Relaxed structures: CaPbTe2

The outermost plane of Te on both faces of a (11-20) film of CaPbTe2 was replaced by S or Se. The film has 16 atoms in its cell. They relaxed, at the in-plane lattice that an earlier step gave it.

A (11-20) film of CaPbTe2, about 9 Å thick ({110} on the underlying cubic axes), relaxed in PBEsol (VASP):
16
Lattice="7.8638 0 0 -2.5832 7.3666 0 0 0 19.7609" pbc="T T F"
Te 1.223 1.863 6.373
Te 4.058 5.503 6.373
Pb 3.932 0 6.782
Ca -1.292 3.683 6.784
Pb 2.64 3.683 8.376
Ca 0 0 8.51
Te 5.276 1.811 8.805
Te 0.005 5.556 8.805
Te 1.296 1.873 10.956
Te 3.984 5.494 10.956
Ca -1.292 3.683 11.25
Pb 3.932 0 11.385
Ca 0 0 12.977
Pb 2.64 3.683 12.979
Te 5.349 1.82 13.388
Te -0.069 5.547 13.388

A (11-20) film of CaPbTe2, about 9 Å thick ({110} on the underlying cubic axes), with S for the outermost Te, relaxed in PBEsol (VASP):
16
Lattice="7.8638 0 0 -2.5832 7.3666 0 0 0 20.0154" pbc="T T F"
S 1.038 2.027 6.868
S 4.242 5.34 6.868
Pb 3.932 0 6.954
Ca -1.292 3.683 7.025
Ca 0 0 8.345
Pb 2.64 3.683 8.422
Te 5.248 1.733 8.956
Te 0.033 5.633 8.956
Te 1.324 1.95 11.059
Te 3.956 5.416 11.059
Pb 3.932 0 11.594
Ca -1.292 3.683 11.671
Ca 0 0 12.99
S 5.534 1.656 13.147
Pb 2.64 3.683 13.062
S -0.253 5.71 13.147

A (11-20) film of CaPbTe2, about 9 Å thick ({110} on the underlying cubic axes), with Se for the outermost Te, relaxed in PBEsol (VASP):
16
Lattice="7.8638 0 0 -2.5832 7.3666 0 0 0 20.0154" pbc="T T F"
Se 1.159 1.934 6.744
Se 4.122 5.432 6.744
Pb 3.932 0 6.928
Ca -1.292 3.683 6.96
Ca 0 0 8.491
Pb 2.64 3.683 8.479
Te 5.267 1.779 8.932
Te 0.014 5.587 8.932
Te 1.306 1.904 11.083
Te 3.975 5.463 11.083
Pb 3.932 0 11.536
Ca -1.292 3.683 11.524
Ca 0 0 13.055
Pb 2.64 3.683 13.087
Se 5.413 1.749 13.272
Se -0.133 5.618 13.272
